Crystal record: Ca5Mn2Sb6 (Pbam)

The starting structure is that of Ca5Ga2Sb6 (Pbam), with Ga replaced by Mn.

VASP relaxed the atoms and the lattice in PBE, with PBE PAW potentials (Ca_pv, Mn_pv, Sb), a 520 eV cutoff, Gaussian smearing of 0.1 eV and 2×2×6 k-points along the computed cell's own vectors. The spins are collinear and spin–orbit coupling is left out, so no moment has an orbital part. An atom's moment is the part within a sphere round it, so the atoms' moments needn't add up to the cell's. In a test, such moments on V to Ni lay typically 0.2 to 0.4 μB from measured ordered moments. In a test, a search of spin orders like the one below ended with antiparallel spins for three in four known antiferromagnets, and with parallel ones for seven in eight ferromagnets.

Computing times, on virtual CPUs of a shared Intel Xeon server
Method | k-points | Work | Runs | Total CPU time
PBE (VASP) | 2×2×6 | 1 cell of 26 atoms, relaxed | 4 | 5.7 h
A total includes any relaxation, mostly from another method's geometry, and further runs for band edges, spin states, other properties or references, whose cells and meshes can differ.

The PBE formation energy is against the pure elements, each relaxed by the same method, and has no fitted corrections. In a test on known compounds, such values lay typically 0.05 eV per atom from measured enthalpies, and over 0.18 in one case of ten. It doesn't show whether the crystal is stable against other compounds.

The crystal is orthorhombic, Pbam (No. 55), with a = 12.140 Å, b = 14.129 Å, c = 4.458 Å. These and the sites are of the conventional cell, and the computed one has 26 atoms.

Element | Site | Position | Spin moment in PBE (μB)
Ca | 4h | 0.1743, 0.0195, 1/2 | 0.04
Ca | 2d | 0, 1/2, 1/2 | 0.04
Ca | 4h | 0.4103, 0.2496, 1/2 | 0.03
Mn | 4g | 0.1726, 0.2118, 0 | 3.74
Sb | 4g | 0.4850, 0.3994, 0 | −0.03
Sb | 4h | 0.1637, 0.3199, 1/2 | −0.10
Sb | 4g | 0.3454, 0.0964, 0 | −0.03

Net spin moment of the 26-atom cell: PBE gives 16.00 μB
Formation energy: PBE gives −0.634 eV/atom
Volume: PBE gives 29.41 Å³ per atom

In PBE the state given has parallel spins, and no gap or one of under 0.1 eV. Its spins started with sizes of 4 μB on Mn. The crystal was first relaxed from a start with parallel spins, and two other patterns of signs were then tried at that geometry. The first state is the one given. The nearest other had antiparallel spins that cancel, and lay 18 meV per atom of Mn above it. An order that wasn't tried may lie lower. The relaxation kept the symmetry of the atoms and their starting spins. Any distortions of under 0.02 Å were then averaged out.